Relaxed structures: MnFe2Ni3

Biaxial strain was applied to MnFe2Ni3 in the (001) plane. Positive strain is tensile. The atoms and the rest of the lattice relaxed, so that the only stress is the imposed one.

MnFe2Ni3 (P4/mmm), spin-polarized, relaxed in LDA (VASP):
{"group": "P4/mmm", "cell": {"a": 2.392, "c": 10.658}, "sites": [["Fe", "2g", 0, 0, 0.3332], ["Mn", "1a", 0, 0, 0], ["Ni", "1d", 0.5, 0.5, 0.5], ["Ni", "2h", 0.5, 0.5, 0.1641]]}

MnFe2Ni3 (P4/mmm), -1.6% biaxial strain in the (001) plane, spin-polarized, relaxed in LDA (VASP):
{"group": "P4/mmm", "cell": {"a": 2.354, "c": 10.823}, "sites": [["Fe", "2g", 0, 0, 0.3332], ["Mn", "1a", 0, 0, 0], ["Ni", "1d", 0.5, 0.5, 0.5], ["Ni", "2h", 0.5, 0.5, 0.1642]]}

MnFe2Ni3 (P4/mmm), -0.8% biaxial strain in the (001) plane, spin-polarized, relaxed in LDA (VASP):
{"group": "P4/mmm", "cell": {"a": 2.373, "c": 10.742}, "sites": [["Fe", "2g", 0, 0, 0.3332], ["Mn", "1a", 0, 0, 0], ["Ni", "1d", 0.5, 0.5, 0.5], ["Ni", "2h", 0.5, 0.5, 0.1641]]}

MnFe2Ni3 (P4/mmm), +0.8% biaxial strain in the (001) plane, spin-polarized, relaxed in LDA (VASP):
{"group": "P4/mmm", "cell": {"a": 2.411, "c": 10.57}, "sites": [["Fe", "2g", 0, 0, 0.3332], ["Mn", "1a", 0, 0, 0], ["Ni", "1d", 0.5, 0.5, 0.5], ["Ni", "2h", 0.5, 0.5, 0.164]]}

MnFe2Ni3 (P4/mmm), +1.6% biaxial strain in the (001) plane, other dimensions held, spin-polarized, relaxed in LDA (VASP):
{"group": "P4/mmm", "cell": {"a": 2.43, "c": 10.658}, "sites": [["Fe", "2g", 0, 0, 0.3332], ["Mn", "1a", 0, 0, 0], ["Ni", "1d", 0.5, 0.5, 0.5], ["Ni", "2h", 0.5, 0.5, 0.1635]]}
